Relaxed structures: NbMoSe2S2

The S and Se atoms of NbMoSe2S2 were arranged in different patterns on the sites that they share. All patterns used one cell of 12 atoms with 8 of these sites, and the atoms and the lattice relaxed.

NbMoSe2S2 (P3m1), P3m1 order with 40% unlike pairs, relaxed in PBE+D3(BJ) (VASP):
{"group": "P3m1", "cell": {"a": 3.286, "c": 12.255}, "sites": [["Mo", "1c", "2/3", "1/3", 0.4957], ["Nb", "1b", "1/3", "2/3", 0.9936], ["S", "1b", "1/3", "2/3", 0.3735], ["S", "1c", "2/3", "1/3", 0.8673], ["Se", "1b", "1/3", "2/3", 0.6334], ["Se", "1c", "2/3", "1/3", 0.1365]]}

NbMoSe2S2 (P3m1), P3m1 order with 20% unlike pairs, relaxed in PBE+D3(BJ) (VASP):
{"group": "P3m1", "cell": {"a": 3.288, "c": 24.504}, "sites": [["Mo", "1a", 0, 0, 0.258], ["Mo", "1a", 0, 0, 0.7483], ["Nb", "1c", "2/3", "1/3", 0.0086], ["Nb", "1c", "2/3", "1/3", 0.4989], ["S", "1a", 0, 0, 0.0717], ["S", "1a", 0, 0, 0.4349], ["S", "1a", 0, 0, 0.5629], ["S", "1c", "2/3", "1/3", 0.319], ["Se", "1a", 0, 0, 0.9372], ["Se", "1c", "2/3", "1/3", 0.1892], ["Se", "1c", "2/3", "1/3", 0.6802], ["Se", "1c", "2/3", "1/3", 0.8165]]}

NbMoSe2S2 (P3m1), P3m1 order with 10% unlike pairs, relaxed in PBE+D3(BJ) (VASP):
{"group": "P3m1", "cell": {"a": 3.286, "c": 12.304}, "sites": [["Mo", "1c", "2/3", "1/3", 0.5145], ["Nb", "1b", "1/3", "2/3", 0.9933], ["S", "1b", "1/3", "2/3", 0.6364], ["S", "1c", "2/3", "1/3", 0.868], ["Se", "1b", "1/3", "2/3", 0.3774], ["Se", "1c", "2/3", "1/3", 0.1359]]}
